Relaxed structures: YB4

In YB4, one Y atom in 8 was replaced by Sc, La or Lu. All runs used one cell of 40 atoms, in which the atoms and the lattice relaxed.

Sc substituting for Y in YB4 (P4/mbm), 1 in 8, relaxed in r2SCAN:
{"group": "Imm2", "cell": {"a": 8.011, "b": 9.985, "c": 10.046}, "sites": [["B", "4c", 0.249, 0, 0.3378], ["B", "4c", 0.2493, 0, 0.1643], ["B", "8e", 0.1012, 0.2522, 0.5004], ["B", "8e", 0.1018, 0.2485, 0.9994], ["B", "8e", 0.2476, 0.4126, 0.2498], ["B", "8e", 0.2481, 0.3206, 0.3931], ["B", "8e", 0.2492, 0.1438, 0.4317], ["B", "8e", 0.2495, 0.3178, 0.1068], ["B", "8e", 0.2496, 0.3589, 0.5687], ["Sc", "2b", 0, 0.5, 0.4282], ["Y", "2a", 0, 0, 0.5677], ["Y", "2a", 0, 0, 0.931], ["Y", "2b", 0, 0.5, 0.0684], ["Y", "4d", 0, 0.1839, 0.2505], ["Y", "4d", 0, 0.3185, 0.7497]]}

Sc substituting for Y in YB4 (P4/mbm), 1 in 8, relaxed in PBEsol:
{"group": "Imm2", "cell": {"a": 7.956, "b": 9.93, "c": 9.995}, "sites": [["B", "4c", 0.249, 0.5, 0.6625], ["B", "4c", 0.2493, 0.5, 0.8351], ["B", "8e", 0.1012, 0.2478, 0.4995], ["B", "8e", 0.1018, 0.2516, 0.0006], ["B", "8e", 0.2475, 0.087, 0.7503], ["B", "8e", 0.2481, 0.1791, 0.6073], ["B", "8e", 0.2492, 0.3566, 0.5686], ["B", "8e", 0.2495, 0.182, 0.8928], ["B", "8e", 0.2496, 0.1406, 0.4311], ["Sc", "2a", 0, 0, 0.5701], ["Y", "2a", 0, 0, 0.9329], ["Y", "2b", 0, 0.5, 0.0681], ["Y", "2b", 0, 0.5, 0.4334], ["Y", "4d", 0, 0.1825, 0.2502], ["Y", "4d", 0, 0.3153, 0.7496]]}

Sc substituting for Y in YB4 (P4/mbm), 1 in 8, relaxed in r2SCAN+SOC:
{"group": "Imm2", "cell": {"a": 8.011, "b": 9.985, "c": 10.046}, "sites": [["B", "4c", 0.249, 0, 0.3378], ["B", "4c", 0.2493, 0, 0.1643], ["B", "8e", 0.1012, 0.2522, 0.5004], ["B", "8e", 0.1019, 0.2485, 0.9994], ["B", "8e", 0.2475, 0.4127, 0.2498], ["B", "8e", 0.2481, 0.3206, 0.3931], ["B", "8e", 0.2492, 0.1438, 0.4317], ["B", "8e", 0.2495, 0.3178, 0.1068], ["B", "8e", 0.2496, 0.3589, 0.5687], ["Sc", "2b", 0, 0.5, 0.4282], ["Y", "2a", 0, 0, 0.5676], ["Y", "2a", 0, 0, 0.931], ["Y", "2b", 0, 0.5, 0.0684], ["Y", "4d", 0, 0.1838, 0.2505], ["Y", "4d", 0, 0.3185, 0.7497]]}

Sc substituting for Y in YB4 (P4/mbm), 1 in 8, relaxed in HSE06:
{"group": "Imm2", "cell": {"a": 7.986, "b": 9.957, "c": 10.018}, "sites": [["B", "4c", 0.2491, 0, 0.3376], ["B", "4c", 0.2494, 0, 0.1646], ["B", "8e", 0.1013, 0.2521, 0.5005], ["B", "8e", 0.102, 0.2485, 0.9994], ["B", "8e", 0.2473, 0.4129, 0.2498], ["B", "8e", 0.2481, 0.3205, 0.3931], ["B", "8e", 0.2492, 0.1438, 0.4317], ["B", "8e", 0.2495, 0.3177, 0.1068], ["B", "8e", 0.2496, 0.3589, 0.5686], ["Sc", "2b", 0, 0.5, 0.428], ["Y", "2a", 0, 0, 0.5678], ["Y", "2a", 0, 0, 0.9309], ["Y", "2b", 0, 0.5, 0.0684], ["Y", "4d", 0, 0.1837, 0.2504], ["Y", "4d", 0, 0.3185, 0.7498]]}

La substituting for Y in YB4 (P4/mbm), 1 in 8, relaxed in r2SCAN:
{"group": "Imm2", "cell": {"a": 8.082, "b": 10.122, "c": 10.048}, "sites": [["B", "4c", 0.2479, 0.5, 0.8384], ["B", "4c", 0.2495, 0, 0.1632], ["B", "8e", 0.1012, 0.2477, 0.9991], ["B", "8e", 0.1023, 0.252, 0.5006], ["B", "8e", 0.2447, 0.4127, 0.25], ["B", "8e", 0.2471, 0.3165, 0.1072], ["B", "8e", 0.2486, 0.355, 0.9312], ["B", "8e", 0.2492, 0.3198, 0.3926], ["B", "8e", 0.2492, 0.1418, 0.0687], ["La", "2a", 0, 0, 0.5672], ["Y", "2a", 0, 0, 0.9329], ["Y", "2b", 0, 0.5, 0.0665], ["Y", "2b", 0, 0.5, 0.4321], ["Y", "4d", 0, 0.1829, 0.2501], ["Y", "4d", 0, 0.3193, 0.7501]]}

La substituting for Y in YB4 (P4/mbm), 1 in 8, relaxed in PBEsol:
{"group": "Imm2", "cell": {"a": 8.023, "b": 10.065, "c": 9.988}, "sites": [["B", "4c", 0.248, 0, 0.1618], ["B", "4c", 0.2495, 0.5, 0.8362], ["B", "8e", 0.1012, 0.2523, 0.0009], ["B", "8e", 0.1022, 0.2481, 0.4993], ["B", "8e", 0.2446, 0.0867, 0.7502], ["B", "8e", 0.2472, 0.1833, 0.8924], ["B", "8e", 0.2486, 0.1446, 0.0691], ["B", "8e", 0.2491, 0.1799, 0.6078], ["B", "8e", 0.2492, 0.3586, 0.931], ["La", "2b", 0, 0.5, 0.4338], ["Y", "2a", 0, 0, 0.5669], ["Y", "2a", 0, 0, 0.9347], ["Y", "2b", 0, 0.5, 0.0662], ["Y", "4d", 0, 0.1819, 0.2499], ["Y", "4d", 0, 0.3162, 0.7499]]}

La substituting for Y in YB4 (P4/mbm), 1 in 8, relaxed in r2SCAN+SOC:
{"group": "Imm2", "cell": {"a": 8.081, "b": 10.122, "c": 10.048}, "sites": [["B", "4c", 0.2479, 0, 0.1616], ["B", "4c", 0.2495, 0.5, 0.8368], ["B", "8e", 0.1012, 0.2523, 0.0009], ["B", "8e", 0.1023, 0.248, 0.4994], ["B", "8e", 0.2447, 0.0873, 0.75], ["B", "8e", 0.2471, 0.1836, 0.8928], ["B", "8e", 0.2486, 0.145, 0.0688], ["B", "8e", 0.2492, 0.1802, 0.6074], ["B", "8e", 0.2492, 0.3582, 0.9313], ["La", "2b", 0, 0.5, 0.4327], ["Y", "2a", 0, 0, 0.568], ["Y", "2a", 0, 0, 0.9335], ["Y", "2b", 0, 0.5, 0.0671], ["Y", "4d", 0, 0.1807, 0.2499], ["Y", "4d", 0, 0.3172, 0.7499]]}

La substituting for Y in YB4 (P4/mbm), 1 in 8, relaxed in HSE06:
{"group": "Imm2", "cell": {"a": 8.054, "b": 10.091, "c": 10.019}, "sites": [["B", "4c", 0.2481, 0, 0.1619], ["B", "4c", 0.2495, 0.5, 0.8365], ["B", "8e", 0.1013, 0.2522, 0.0009], ["B", "8e", 0.1024, 0.2481, 0.4994], ["B", "8e", 0.2449, 0.0869, 0.7501], ["B", "8e", 0.2472, 0.1836, 0.8928], ["B", "8e", 0.2486, 0.145, 0.0687], ["B", "8e", 0.2492, 0.1803, 0.6073], ["B", "8e", 0.2492, 0.3582, 0.9313], ["La", "2b", 0, 0.5, 0.4329], ["Y", "2a", 0, 0, 0.568], ["Y", "2a", 0, 0, 0.9334], ["Y", "2b", 0, 0.5, 0.0673], ["Y", "4d", 0, 0.1807, 0.2499], ["Y", "4d", 0, 0.3173, 0.7499]]}

Lu substituting for Y in YB4 (P4/mbm), 1 in 8, relaxed in r2SCAN:
{"group": "Imm2", "cell": {"a": 8.022, "b": 10.016, "c": 10.043}, "sites": [["B", "4c", 0.2497, 0.5, 0.6633], ["B", "4c", 0.2497, 0, 0.3375], ["B", "8e", 0.1013, 0.2509, 0.5002], ["B", "8e", 0.1017, 0.2492, 0.9997], ["B", "8e", 0.248, 0.4127, 0.25], ["B", "8e", 0.249, 0.3195, 0.393], ["B", "8e", 0.2496, 0.3579, 0.5686], ["B", "8e", 0.2497, 0.1433, 0.4315], ["B", "8e", 0.2497, 0.3182, 0.107], ["Lu", "2b", 0, 0.5, 0.4307], ["Y", "2a", 0, 0, 0.5679], ["Y", "2a", 0, 0, 0.9317], ["Y", "2b", 0, 0.5, 0.0681], ["Y", "4d", 0, 0.1827, 0.2501], ["Y", "4d", 0, 0.3182, 0.75]]}

Lu substituting for Y in YB4 (P4/mbm), 1 in 8, relaxed in PBEsol:
{"group": "Imm2", "cell": {"a": 7.967, "b": 9.962, "c": 9.989}, "sites": [["B", "4c", 0.2497, 0.5, 0.6638], ["B", "4c", 0.2498, 0, 0.3371], ["B", "8e", 0.1013, 0.2508, 0.5003], ["B", "8e", 0.1017, 0.2492, 0.9997], ["B", "8e", 0.248, 0.4131, 0.2499], ["B", "8e", 0.249, 0.3197, 0.3926], ["B", "8e", 0.2496, 0.3584, 0.5688], ["B", "8e", 0.2497, 0.1429, 0.4312], ["B", "8e", 0.2497, 0.3184, 0.1074], ["Lu", "2b", 0, 0.5, 0.4319], ["Y", "2a", 0, 0, 0.5669], ["Y", "2a", 0, 0, 0.9327], ["Y", "2b", 0, 0.5, 0.067], ["Y", "4d", 0, 0.1836, 0.25], ["Y", "4d", 0, 0.3172, 0.75]]}

Lu substituting for Y in YB4 (P4/mbm), 1 in 8, relaxed in r2SCAN+SOC:
{"group": "Imm2", "cell": {"a": 8.021, "b": 10.015, "c": 10.043}, "sites": [["B", "4c", 0.2497, 0.5, 0.6633], ["B", "4c", 0.2497, 0, 0.3375], ["B", "8e", 0.1013, 0.2509, 0.5003], ["B", "8e", 0.1017, 0.2492, 0.9997], ["B", "8e", 0.248, 0.4127, 0.25], ["B", "8e", 0.2489, 0.3195, 0.393], ["B", "8e", 0.2496, 0.358, 0.5686], ["B", "8e", 0.2496, 0.1433, 0.4315], ["B", "8e", 0.2497, 0.3181, 0.107], ["Lu", "2b", 0, 0.5, 0.4306], ["Y", "2a", 0, 0, 0.5679], ["Y", "2a", 0, 0, 0.9316], ["Y", "2b", 0, 0.5, 0.0681], ["Y", "4d", 0, 0.1827, 0.2501], ["Y", "4d", 0, 0.3182, 0.75]]}

Lu substituting for Y in YB4 (P4/mbm), 1 in 8, relaxed in HSE06:
{"group": "Imm2", "cell": {"a": 8.0, "b": 9.994, "c": 10.015}, "sites": [["B", "4c", 0.2498, 0, 0.3372], ["B", "4c", 0.2498, 0.5, 0.6634], ["B", "8e", 0.1015, 0.2507, 0.5002], ["B", "8e", 0.1018, 0.2494, 0.9998], ["B", "8e", 0.2485, 0.413, 0.25], ["B", "8e", 0.2492, 0.3192, 0.393], ["B", "8e", 0.2497, 0.1432, 0.4315], ["B", "8e", 0.2497, 0.3577, 0.5685], ["B", "8e", 0.2498, 0.3182, 0.107], ["Lu", "2b", 0, 0.5, 0.4307], ["Y", "2a", 0, 0, 0.568], ["Y", "2a", 0, 0, 0.9317], ["Y", "2b", 0, 0.5, 0.0681], ["Y", "4d", 0, 0.1824, 0.25], ["Y", "4d", 0, 0.3182, 0.75]]}
